Computed properties of GaAl4As5 (I-4)

This crystal was built from GaAl4P5 (I-4; itself made from AlP by substitution) by replacing P by As.

How was it computed?
VASP relaxed the cell in PBE, with PBE PAW potentials (Al, Ga_d, As), a 450 eV cutoff, Gaussian smearing of 0.02 eV. That geometry also served for the hybrid HSE06@PBE (GPAW). A copy was also relaxed with the machine-learned potential PET-OMAD-S+D3(BJ).

Computing times, on virtual CPUs of a shared server
Method | k-points | One run
PBE (VASP) | 6×6×6 | not given
r2SCAN+D3(BJ) (VASP) | 6×6×6 | not given
HSE06@PBE (GPAW) | 3×3×3 | 95 s on 2 CPUs
PET-OMAD-S+D3(BJ) | n/a | under 1 s on 1 CPU
One run is the wall time to compute the 10-atom cell from scratch, at fixed geometry with those k-points, plus any analysis of its bands, orbitals and charges, which differs between methods.

The HSE06@PBE k-mesh misses a band edge, which was reached by a step of 0.34 eV along the PBE bands.

Where are the atoms?
The crystal is tetragonal (I-4). Its primitive cell in POSCAR format:
GaAl4As5
1.0
4.5348 -4.5348 -2.868
-4.5348 4.5348 -2.868
4.5348 4.5348 2.868
Al As Ga
4 5 1
Direct
0.5997 0.1997 0.7999
0.3999 0.7999 0.2001
0.8003 0.6001 0.4
0.2001 0.4003 0.6
0.6488 0.5486 0.699
0.0501 0.3512 0.8997
0.4514 0.1504 0.1003
0.8496 0.9499 0.301
0.25 0.75 0.5
0 0 0

What is known of its stability?
At 0 K, PET-OMAD-S+D3(BJ) finds no imaginary vibration in a supercell of 80 atoms.

What does the calculation predict?
Method | Band gap (eV) | Formation energy (eV/atom) | Volume per atom (Å³) | Bulk modulus (GPa)
PBE | 1.44 | −0.459 | 23.59 | n/a
HSE06@PBE | 2.15 | n/a | n/a | n/a
PET-OMAD-S+D3(BJ) | n/a | −0.337 | 22.22 | 72

In PBE the gap is direct; the valence edge is mainly As p; the conduction edge is mainly As s and Al s.

What has been measured?
The measured band gap is 2.133 eV at 2 K (Purón et al., 1999; on samples of about this composition whose sites are disordered), while HSE06@PBE gives 2.15 eV.